Relaxed structures: Sn3N4

In Sn3N4, one Sn atom in 12 was replaced by B or Ga. All runs used one cell of 28 atoms, in which the atoms and the lattice relaxed.

B substituting for Sn in Sn3N4 (P63/m), 1 in 12, relaxed in r2SCAN (VASP):
28
Lattice="0 0 6.7855 8.4217 -0.3371 0 -4.5002 7.5696 0" pbc="T T T"
B 5.398 1.06 1.105
Sn 2.168 1.589 1.105
N 6.699 1.922 1.105
N 4.183 2.065 1.105
Sn 4.693 4.067 1.105
N 2.951 5.189 1.105
N -2.196 7.124 1.105
N 5.285 0.073 2.475
N 1.051 1.991 2.741
Sn 1.901 5.844 2.727
Sn -1.268 6.355 2.731
Sn -0.784 3.003 2.777
N -2.698 4.762 2.844
N 0.106 4.856 2.802
Sn 5.12 0.964 4.498
Sn 1.945 1.652 4.498
N 6.95 1.879 4.498
N 3.79 2.508 4.498
Sn 4.539 4.368 4.498
N 2.953 5.698 4.498
N -1.476 7.403 4.498
Sn -0.784 3.003 6.218
N -2.698 4.762 6.151
N 0.106 4.856 6.193
N 1.051 1.991 6.254
Sn 1.901 5.844 6.268
Sn -1.268 6.355 6.264
N 5.285 0.073 6.521

B substituting for Sn in Sn3N4 (P63/m), 1 in 12, relaxed in PBE (VASP):
28
Lattice="0 0 6.84 8.5033 -0.3291 0 -4.5339 7.6385 0" pbc="T T T"
B 5.46 1.068 1.114
Sn 2.204 1.619 1.114
N 6.77 1.934 1.114
N 4.245 2.08 1.114
Sn 4.742 4.105 1.114
N 2.972 5.218 1.114
N -2.235 7.197 1.114
N 5.34 0.083 2.479
Sn 1.917 5.895 2.748
Sn -1.281 6.424 2.75
N 1.073 2.03 2.762
Sn -0.791 3.033 2.8
N 0.099 4.91 2.826
N -2.718 4.804 2.868
Sn 5.179 0.979 4.534
Sn 1.975 1.689 4.534
N 7.041 1.881 4.534
N 3.842 2.537 4.534
Sn 4.582 4.417 4.534
N 2.986 5.765 4.534
N -1.469 7.487 4.534
N -2.718 4.804 6.199
N 0.099 4.91 6.241
N 1.073 2.03 6.305
Sn -0.791 3.033 6.268
Sn 1.917 5.895 6.32
Sn -1.281 6.424 6.317
N 5.34 0.083 6.589

Ga substituting for Sn in Sn3N4 (P63/m), 1 in 12, spin-polarized, relaxed in r2SCAN (VASP):
28
Lattice="0 0 6.823 8.8051 0.0064 0 -4.397 7.661 0" pbc="T T T"
Ga 5.986 1.24 1.111
Sn 2.514 1.888 1.111
N -1.382 2.543 1.111
N 4.472 2.464 1.111
Sn 4.838 4.472 1.111
N 2.902 5.203 1.111
N -1.717 7.509 1.111
N 5.972 0.203 2.743
N 1.515 2.389 2.806
Sn -0.414 3.114 2.792
N 0.03 5.119 2.807
N 5.737 5.096 2.821
Sn 1.948 5.854 2.792
Sn -1.52 6.441 2.811
Sn 5.937 1.206 4.522
Sn 2.461 1.89 4.522
N -1.305 2.544 4.522
N 4.387 2.551 4.522
Sn 4.787 4.547 4.522
N 2.889 5.327 4.522
N -1.592 7.526 4.522
N 1.515 2.389 6.238
N 0.03 5.119 6.238
N 5.737 5.096 6.224
Sn -1.52 6.441 6.233
N 5.972 0.203 6.302
Sn -0.414 3.114 6.253
Sn 1.948 5.854 6.253
